Triclinic CdNiCr2O6 from first principles

The starting structure is that of MgZnTi2O6 (R3), with Mg replaced by Ni, Ti replaced by Cr, and Zn replaced by Cd.

VASP relaxed the atoms and the lattice in PBE+U, with PBE PAW potentials (O, Cr_pv, Ni_pv, Cd), a 520 eV cutoff, Gaussian smearing of 0.05 eV, U = 3.7 eV on Cr d, U = 6.2 eV on Ni d and 5×5×5 k-points along the computed cell's own vectors. r2SCAN was run once at that geometry, with no U, from the same starting spins. Its potential for Cr has the 3p shell in the core. The spins are collinear and spin–orbit coupling is left out, so no moment has an orbital part. An atom's moment is the part within a sphere round it, so the atoms' moments needn't add up to the cell's. In a test, such moments on V to Ni lay typically 0.2 to 0.4 μB from measured ordered moments. In a test, a search of spin orders like the one below ended with antiparallel spins for three in four known antiferromagnets, and with parallel ones for seven in eight ferromagnets.

Computing times, on virtual CPUs of a shared Intel Xeon server
Method | k-points | Work | Runs | Total CPU time
PBE+U (VASP) | 5×5×5 | 1 cell of 10 atoms, relaxed | 32 | 6.4 h
r2SCAN (VASP) | 5×5×5 | 1 cell of 10 atoms, fixed geometry | 1 | 33 min
A total includes any relaxation, mostly from another method's geometry, and further runs for band edges, spin states, other properties or references, whose cells and meshes can differ.

The PBE+U formation energy is against the pure elements, each relaxed by the same method but with no U on Cr or Ni. It includes the fitted corrections of Wang et al. (2021) that the Materials Project uses: −0.687 eV for each O, −1.999 eV for each Cr and −2.541 eV for each Ni. In a test on known compounds, such values lay typically 0.05 eV per atom from measured enthalpies, and over 0.18 in one case of ten. It doesn't show whether the crystal is stable against other compounds.

The crystal is triclinic (P1). Its 10-atom cell in extended XYZ format, in Å:
10
Lattice="2.581 1.3627 4.7332 -2.6314 1.3878 4.7527 -0.0034 -3.0236 4.8287" pbc="T T T"
O -0.979 1.696 5.97
O -1.061 -1.852 6.093
O 2.088 -0.225 6.031
O 0.82 -1.776 8.255
O 0.864 1.334 8.125
O -1.86 -0.088 8.193
Cr -0.012 -0.296 12.092
Cr -0.013 0.003 2.249
Ni -0.058 -0.17 9.207
Cd 0.02 -0.132 5.259

Spin moments in μB, in the same order of atoms:
PBE+U: −0.06 −0.08 −0.05 −0.07 −0.09 −0.04 2.25 2.28 1.79 0.00
r2SCAN: −0.03 −0.04 −0.02 −0.05 −0.07 −0.01 2.20 2.27 1.62 0.01

Net spin moment of the 10-atom cell: PBE+U gives 6.00 μB, r2SCAN gives 6.00 μB
Formation energy: PBE+U gives −1.712 eV/atom
Volume: PBE+U gives 10.94 Å³ per atom

In PBE+U the state given has parallel spins, and a gap at the computed k-points. Its spins started with sizes of 4 μB on Cr and 1 μB on Ni. The crystal was first relaxed from a start with parallel spins, and two other patterns of signs were then tried at that geometry. The first state was taken further. The nearest other had antiparallel spins that don't cancel, with a net moment of 2.00 μB for this cell, and lay 31 meV per atom of Cr or Ni above it. An order that wasn't tried may lie lower. While the symmetry was kept, the lowest of these states had partly filled d levels and no gap. So it was relaxed again with no symmetry, which lets the d orbitals fill otherwise. That lowered it by 24 meV per atom, and gave the structure and values here. The orders weren't compared again. Any distortions of under 0.02 Å were then averaged out. The crystal started in the space group R3 and ended in P1. That change may belong to this one state at 0 K, and need not be seen in a sample.